Computed properties of Au8CuSn2 (C2/m)

The starting structure is a calculated one from the Alexandria database (agm005952000).

How was it computed?
Structure relaxed by r2SCAN in our DFT code. Relaxed separately: PBEsol (our DFT code) and the machine-learned potential MACE-MPA-0.

Computing times, on virtual CPUs of a shared AMD EPYC server
Method | k-points | One run
r2SCAN (our DFT code) | 8×8×5 | 2 min on 2 CPUs
r2SCAN (VASP) | 8×8×5 | not given
PBEsol (our DFT code) | 8×8×5 | 2.1 min on 1 CPU
mBEEF (VASP) | 8×8×5 | not given
r2SCAN (our DFT code, second run) | 8×8×5 | 80 s on 2 CPUs
HSE06 (our DFT code) | 8×8×5 | 62 s on 16 CPUs
MACE-MPA-0 | n/a | under 1 s on 1 CPU
One run is the wall time to compute the 11-atom cell from scratch, at fixed geometry with those k-points, plus any analysis of its bands, orbitals and charges, which differs between methods.

The density of states is a broadened average over interpolated bands, and can be 20% or more from the value at the Fermi level itself.

Where are the atoms?
The crystal is monoclinic (C2/m). Its primitive cell in extended XYZ format, in Å:
11
Lattice="7.3107 -2.1751 0.0075 7.3107 2.1751 0.0075 -0.0655 0 6.4807" pbc="T T T"
Cu 0 0 0
Sn 5.058 0 0.526
Sn 9.498 0 5.97
Au 1.23 0 4.075
Au 13.326 0 2.42
Au 2.311 0 1.288
Au 12.245 0 5.208
Au 4.468 0 3.344
Au 10.088 0 3.152
Au 6.913 0 4.772
Au 7.643 0 1.723

What does the calculation predict?
Property | r2SCAN | PBEsol | MACE-MPA-0
Formation energy (eV/atom) | −0.018 | −0.048 | −0.043
Volume per atom (Å³) | 18.74 | 18.23 | 19.48
Bulk modulus (GPa) | n/a | 128 | 92
Density of states within 0.4 eV of E_F (states/eV per atom) | 0.31 | 0.32 | n/a
Highest phonon at Γ (cm⁻¹) | n/a | 183 | 158

It has no band gap in r2SCAN. It has none in HSE06 either.

What is known of its stability?
At 0 K, PBEsol finds no imaginary vibration at the zone centre.